Computed properties of Sc5PtAu4 (P4/mmm)

The starting structure is a calculated one from the Alexandria database (agm003639055).

How was it computed?
r2SCAN: meta-GGA DFT (our DFT code), gave the structure
HSE06: hybrid DFT (our DFT code), at the r2SCAN geometry
PBEsol: plane-wave DFT (our DFT code), relaxed for itself
PET-OMat-S: machine-learned potential, relaxed for itself

Computing times, on virtual CPUs of a shared AMD EPYC server
Method | k-points | One run
r2SCAN (our DFT code) | 9×9×2 | 53 s on 1 CPU
r2SCAN (VASP) | 9×9×2 | not given
PBEsol (our DFT code) | 9×9×2 | 34 s on 1 CPU
MGGAC (VASP) | 9×9×2 | not given
r2SCAN+SOC (our DFT code) | 9×9×2 | 80 s on 2 CPUs
HSE06 (our DFT code) | 9×9×2 | 45 s on 6 CPUs
PET-OMat-S | n/a | under 1 s on 1 CPU
One run is the wall time to compute the 10-atom cell from scratch, at fixed geometry with those k-points, plus any analysis of its bands, orbitals and charges, which differs between methods.

HSE06 tends to make a metal's bands too wide and its moments too large, so a GGA is often nearer to measurement. The density of states is a broadened average over interpolated bands, and can be 20% or more from the value at the Fermi level itself.

Where are the atoms?
Tetragonal, P4/mmm (No. 123), with a = 3.386 Å, c = 16.603 Å
Sc 1a (0, 0, 0), 2g (0, 0, 0.2029), 2g (0, 0, 0.4057)
Pt 1d (1/2, 1/2, 1/2)
Au 2h (1/2, 1/2, 0.1005), 2h (1/2, 1/2, 0.3032)

What does the calculation predict?
Property | r2SCAN | HSE06 | PBEsol | PET-OMat-S
Formation energy (eV/atom) | −0.963 | n/a | −0.902 | −0.895
Volume per atom (Å³) | 19.04 | n/a | 18.58 | 19.41
Bulk modulus (GPa) | n/a | n/a | 123 | 106
Density of states at E_F (states/eV per atom) | 0.60 | 0.47 | 0.73 | n/a
Highest phonon at Γ (cm⁻¹) | n/a | n/a | 267 | 243

It has no band gap in r2SCAN. It has none in HSE06 either.

What is known of its stability?
At 0 K, PBEsol finds no imaginary vibration at the zone centre, though PET-OMat-S finds a vibration that is very soft or unstable.